Computed properties of Co10NiIr (P3m1)

Co10NiIr was derived from Co10NiCu (P3m1; itself made from Co by substitution) by replacing Cu by Ir.

PBE: plane-wave DFT (VASP), gave the structure
PET-OMat-S: machine-learned potential, relaxed for itself
r2SCAN: meta-GGA DFT (Quantum ESPRESSO), at the PBE geometry

Computing times, on virtual CPUs of a shared server
Method | k-points | One run
PBE (VASP) | 14×14×1 | not given
r2SCAN (Quantum ESPRESSO) | 14×14×1 | 9 min on 16 CPUs
PET-OMat-S | n/a | under 1 s on 1 CPU
One run is the wall time to compute the 12-atom cell from scratch, at fixed geometry with those k-points, plus any analysis of its bands, orbitals and charges, which differs between methods.

The density of states is a broadened average over interpolated bands, and can be 20% or more from the value at the Fermi level itself. The spins were started parallel, and another order may lie lower.

The crystal is trigonal (P3m1). Its primitive cell in fractional coordinates:
a, b, c = 2.547, 2.547, 24.225 Å; α, β, γ = 90°, 90°, 120°
Co 0.3333 0.6667 0.045
Co 0.6667 0.3333 0.1261
Co 0.3333 0.6667 0.2088
Co 0.6667 0.3333 0.2904
Co 0.3333 0.6667 0.3727
Co 0.6667 0.3333 0.4543
Co 0.3333 0.6667 0.537
Co 0.6667 0.3333 0.6182
Co 0.6667 0.3333 0.7985
Co 0.3333 0.6667 0.8789
Ni 0.6667 0.3333 0.9621
Ir 0.3333 0.6667 0.7081

Property | PBE | PET-OMat-S | r2SCAN
Formation energy (eV/atom) | 0.037 | 0.030 | n/a
Spin moment per atom (μB) | 1.45 | n/a | 1.59
Volume per atom (Å³) | 11.34 | 11.29 | n/a
Bulk modulus (GPa) | n/a | 173 | n/a
Density of states within 0.4 eV of E_F (states/eV per atom) | 1.04 | n/a | 0.82

It has no band gap in PBE, and the states at the Fermi level are mainly Co d. Local-orbital PBE in the program CP2K has no result, as it didn't converge within the allowed steps.

At 0 K, PET-OMat-S finds no imaginary vibration at the zone centre. In PBE it is unstable against its elements.